Orthorhombic Ga5AlSb6 from first principles

Ga5AlSb6 was built from Ga5AlAs6 (Pmm2; itself made from GaAs by substitution) by replacing As by Sb.

Method
r2SCAN: meta-GGA DFT (our DFT code), gave the structure
HSE06: hybrid DFT (VASP), at the r2SCAN geometry

Computing times, on virtual CPUs of a shared AMD EPYC server
Method | k-points | One run
r2SCAN (our DFT code) | 7×2×5 | 2.4 min on 1 CPU
MS1 (VASP) | 7×2×5 | not given
r2SCAN+rVV10 (our DFT code) | 7×2×5 | 69 s on 1 CPU
HSE06 (VASP) | 4×1×3 | not given
HISS+SOC (our DFT code) | 4×1×3 | 3 min on 4 CPUs
One run is the wall time to compute the 12-atom cell from scratch, at fixed geometry with those k-points, plus any analysis of its bands, orbitals and charges, which differs between methods.

Spin-orbit coupling is left out of the properties listed below, though the crystal holds Sb. For the thermal conductivity, force constants were fitted to randomly displaced supercells, with k-meshes of their own, for the phonons' Boltzmann equation with three-phonon, four-phonon and isotope scattering. The crystal is perfect, ordered and at its 0 K volume, and conduction and scattering by electrons are left out. With r2SCAN or PBEsol, half of about 90 measured crystals came within a fifth and nine in ten within a factor of 2, not counting the softest and most anharmonic, for which no value is given. A random alloy can conduct several times less than an ordered one, and tens of times less if its masses differ widely. A learned potential lacks long-range dipole forces, and is typically 10 to 25% from DFT.

Properties
Method | Band gap (eV) | Formation energy (eV/atom) | Volume per atom (Å³) | Mean lattice thermal conductivity at 300 K (W/(m K))
r2SCAN | 0.62 | −0.236 | 28.94 | 36.0
HSE06 | 0.95 | n/a | n/a | n/a

In r2SCAN the gap is direct; the valence edge is mainly Sb p; the conduction edge is mainly Ga s and Sb s. LDA in the program VASP disagrees on the band gap, giving 0.05 eV. Local-orbital LDA in the program CP2K disagrees on the band gap, giving 0.08 eV.

Stability
At 0 K, r2SCAN finds no imaginary vibration at the zone centre.

Structure
The crystal is orthorhombic (Pmm2). Its primitive cell in extended XYZ format, in Å:
12
Lattice="4.3444 0 0 0 13.0409 0 0 0 6.1293" pbc="T T T"
Al 2.172 6.52 3.06
Ga 0 8.706 6.129
Ga 0 4.335 6.129
Ga 2.172 2.166 3.067
Ga 0 0 0.002
Ga 2.172 10.875 3.067
Sb 2.172 8.706 4.598
Sb 0 6.52 1.516
Sb 2.172 4.335 4.598
Sb 0 2.169 1.537
Sb 2.172 0 4.6
Sb 0 10.871 1.537